Computed properties of InGa3NAs3 (Pmm2)

This crystal was modelled from InGa3PAs3 (Pmm2; itself made from GaAs by substitution) by replacing P by N.

How was it computed?
VASP relaxed the cell in PBE, with PBE PAW potentials (N, Ga_d, As, In_d), a 520 eV cutoff, Gaussian smearing of 0.02 eV. A copy was also relaxed with the machine-learned potential PET-OMAD-S+D3(BJ).

Computing times, on virtual CPUs of a shared server
Method | k-points | One run
PBE (VASP) | 7×3×5 | 3.8 min on 1 CPU
PET-OMAD-S+D3(BJ) | n/a | under 1 s on 1 CPU
One run is the wall time to compute the 8-atom cell from scratch, at fixed geometry with those k-points, plus any analysis of its bands, orbitals and charges, which differs between methods.

Where are the atoms?
The crystal is orthorhombic (Pmm2). Its primitive cell in extended XYZ format, in Å:
8
Lattice="0 0 3.9596 7.8556 0 0 0 5.5402 0" pbc="T T T"
N 3.928 4.334 0
Ga 5.618 5.409 0
Ga 2.237 5.409 0
Ga 0 2.635 1.98
As 0 4.108 0
As 5.814 1.32 1.98
As 2.042 1.32 1.98
In 3.928 3.166 1.98

In has 2 As at 2.64 and 2 N at 2.30 Å.

What does the calculation predict?
Property | Method and value
Formation energy (eV/atom) | PBE gives −0.200, PET-OMAD-S+D3(BJ) gives −0.191
Volume per atom (Å³) | PBE gives 21.54, PET-OMAD-S+D3(BJ) gives 20.02
Bulk modulus (GPa) | PET-OMAD-S+D3(BJ) gives 81

It has no band gap in PBE. The tight-binding model GFN1-xTB has no result, as it failed a test of convergence.

What is known of its stability?
At 0 K, PET-OMAD-S+D3(BJ) finds no imaginary vibration in a supercell of 32 atoms.